Relaxed structures: Ga2Al2N3As

In Ga2Al2N3As, every As atom was replaced by P or Sb. Each began in the structure of Ga2Al2N3As, and the atoms and the lattice relaxed within its symmetry.

Ga2Al2N3P (Pm), relaxed in PBEsol (VASP):
{"group": "Pm", "cell": {"a": 5.396, "b": 3.302, "c": 5.756, "beta": 90.46}, "sites": [["Al", "1a", 0.0611, 0, 0.333], ["Al", "1b", 0.9845, 0.5, 0.8335], ["Ga", "1a", 0.4784, 0, 0.6993], ["Ga", "1b", 0.4757, 0.5, 0.1311], ["N", "1a", 0.1094, 0, 0.6792], ["N", "1b", 0.1148, 0.5, 0.1543], ["N", "1b", 0.6238, 0.5, 0.8299], ["P", "1a", 0.6323, 0, 0.3397]]}

Ga2Al2N3Sb (Pm), relaxed in PBEsol (VASP):
{"group": "Pm", "cell": {"a": 5.146, "b": 3.231, "c": 7.483, "beta": 92.09}, "sites": [["Al", "1a", 0.0758, 0, 0.2234], ["Al", "1b", 0.9921, 0.5, 0.8449], ["Ga", "1a", 0.4627, 0, 0.7447], ["Ga", "1b", 0.4978, 0.5, 0.0911], ["N", "1a", 0.1053, 0, 0.7586], ["N", "1b", 0.1117, 0.5, 0.0991], ["N", "1b", 0.6217, 0.5, 0.8504], ["Sb", "1a", 0.6129, 0, 0.3879]]}

Ga2Al2N3Sb (Pm), held on the lattice of Ga2Al2N3As, relaxed in PBEsol (VASP):
{"group": "Pm", "cell": {"a": 5.448, "b": 3.335, "c": 5.832, "beta": 90.6}, "sites": [["Al", "1a", 0.1124, 0, 0.3376], ["Al", "1b", 0.975, 0.5, 0.8364], ["Ga", "1a", 0.4601, 0, 0.7214], ["Ga", "1b", 0.4522, 0.5, 0.0993], ["N", "1a", 0.1017, 0, 0.6901], ["N", "1b", 0.1064, 0.5, 0.1527], ["N", "1b", 0.6222, 0.5, 0.8183], ["Sb", "1a", 0.6499, 0, 0.3441]]}
